Relaxed structures: Rb2MnF4

Biaxial strain was applied to Rb2MnF4 in the (001) plane. Positive strain is tensile. Indices refer to the conventional cell of the ordered crystal (I4/mmm). The atoms and the rest of the lattice relaxed, so that the only stress is the imposed one.

Rb2MnF4 (I4/mmm), -0.75% biaxial strain in the (001) plane, spin-polarized, relaxed in PBEsol (VASP):
{"group": "I4/mmm", "cell": {"a": 4.181, "c": 13.811}, "sites": [["F", "4c", 0, 0.5, 0], ["F", "4e", 0, 0, 0.1525], ["Mn", "2a", 0, 0, 0], ["Rb", "4e", 0, 0, 0.3534]]}

Rb2MnF4 (I4/mmm), +0.75% biaxial strain in the (001) plane, spin-polarized, relaxed in PBEsol (VASP):
{"group": "I4/mmm", "cell": {"a": 4.244, "c": 13.654}, "sites": [["F", "4c", 0, 0.5, 0], ["F", "4e", 0, 0, 0.1524], ["Mn", "2a", 0, 0, 0], ["Rb", "4e", 0, 0, 0.3546]]}

Rb2MnF4 (I4/mmm), +1.5% biaxial strain in the (001) plane, spin-polarized, relaxed in PBEsol (VASP):
{"group": "I4/mmm", "cell": {"a": 4.276, "c": 13.579}, "sites": [["F", "4c", 0, 0.5, 0], ["F", "4e", 0, 0, 0.1524], ["Mn", "2a", 0, 0, 0], ["Rb", "4e", 0, 0, 0.3552]]}

Rb2MnF4 (I4/mmm), +1.5% biaxial strain in the (001) plane, other dimensions held, spin-polarized, relaxed in PBEsol (VASP):
{"group": "I4/mmm", "cell": {"a": 4.276, "c": 13.732}, "sites": [["F", "4c", 0, 0.5, 0], ["F", "4e", 0, 0, 0.1514], ["Mn", "2a", 0, 0, 0], ["Rb", "4e", 0, 0, 0.3553]]}
